Relaxed structures: HfTi3O8

Biaxial strain was applied to HfTi3O8 in the (001) plane. Positive strain is tensile. Indices refer to the conventional cell of the ordered crystal (P2). The atoms and the rest of the lattice relaxed, so that the only stress is the imposed one.

HfTi3O8 (P2), +0.75% biaxial strain in the (001) plane, relaxed in PBE (VASP):
{"group": "P2", "cell": {"a": 4.706, "b": 5.672, "c": 4.977, "beta": 90.63}, "sites": [["Hf", "1d", 0.5, 0.6769, 0.5], ["O", "2e", 0.2124, 0.8923, 0.6773], ["O", "2e", 0.2356, 0.1213, 0.175], ["O", "2e", 0.2654, 0.6164, 0.154], ["O", "2e", 0.2719, 0.3771, 0.6698], ["Ti", "1a", 0, 0.8225, 0], ["Ti", "1b", 0, 0.1735, 0.5], ["Ti", "1c", 0.5, 0.3126, 0]]}

HfTi3O8 (P2), +1.5% biaxial strain in the (001) plane, relaxed in PBE (VASP):
{"group": "P2", "cell": {"a": 4.742, "b": 5.714, "c": 4.946, "beta": 90.53}, "sites": [["Hf", "1d", 0.5, 0.6779, 0.5], ["O", "2e", 0.2124, 0.8924, 0.6766], ["O", "2e", 0.2354, 0.1218, 0.1746], ["O", "2e", 0.265, 0.6171, 0.1539], ["O", "2e", 0.2723, 0.3768, 0.6694], ["Ti", "1a", 0, 0.8204, 0], ["Ti", "1b", 0, 0.1749, 0.5], ["Ti", "1c", 0.5, 0.3106, 0]]}

HfTi3O8 (P2), +2.25% biaxial strain in the (001) plane, relaxed in PBE (VASP):
{"group": "P2", "cell": {"a": 4.777, "b": 5.756, "c": 4.915, "beta": 90.45}, "sites": [["Hf", "1d", 0.5, 0.6789, 0.5], ["O", "2e", 0.2125, 0.8923, 0.676], ["O", "2e", 0.2353, 0.1224, 0.1744], ["O", "2e", 0.2645, 0.6177, 0.1539], ["O", "2e", 0.2726, 0.3766, 0.6691], ["Ti", "1a", 0, 0.8183, 0], ["Ti", "1b", 0, 0.1762, 0.5], ["Ti", "1c", 0.5, 0.3086, 0]]}

HfTi3O8 (P2), +2.25% biaxial strain in the (001) plane, other dimensions held, relaxed in PBE (VASP):
{"group": "P2", "cell": {"a": 4.777, "b": 5.756, "c": 5.009, "beta": 90.74}, "sites": [["Hf", "1d", 0.5, 0.676, 0.5], ["O", "2e", 0.2114, 0.8898, 0.6765], ["O", "2e", 0.2345, 0.1254, 0.1746], ["O", "2e", 0.2658, 0.6207, 0.1544], ["O", "2e", 0.2734, 0.3749, 0.6691], ["Ti", "1a", 0, 0.8202, 0], ["Ti", "1b", 0, 0.1727, 0.5], ["Ti", "1c", 0.5, 0.3097, 0]]}
